Relaxed structures: Ba2LaSbO6

The crystal structure of Ba2LaSbO6 was changed from R-3 to Fm-3m or P21/c. The composition was held, and the atoms and the lattice relaxed within each structure's symmetry.

Ba2LaSbO6 (R-3), relaxed in r2SCAN:
{"group": "R-3", "cell": {"a": 6.14, "c": 14.852}, "sites": [["Ba", "6c", 0, 0, 0.2518], ["La", "3a", 0, 0, 0], ["O", "18f", 0.031, 0.5642, 0.2441], ["Sb", "3b", 0, 0, 0.5]]}

Ba2LaSbO6 (Fm-3m), unstable to distortion according to a learned potential, relaxed in r2SCAN:
{"group": "Fm-3m", "cell": {"a": 8.668}, "sites": [["Ba", "8c", 0.25, 0.25, 0.25], ["La", "4a", 0, 0, 0], ["O", "24e", 0, 0, 0.2704], ["Sb", "4b", 0, 0, 0.5]]}

Ba2LaSbO6 (C2/m), relaxed in PBE:
{"group": "C2/m", "cell": {"a": 10.62, "b": 6.141, "c": 6.193, "beta": 125.16}, "sites": [["Ba", "4i", 0.2478, 0, 0.2424], ["La", "2c", 0, 0, 0.5], ["O", "4i", 0.229, 0.5, 0.2922], ["O", "8j", 0.0342, 0.2674, 0.8062], ["Sb", "2b", 0, 0.5, 0]]}
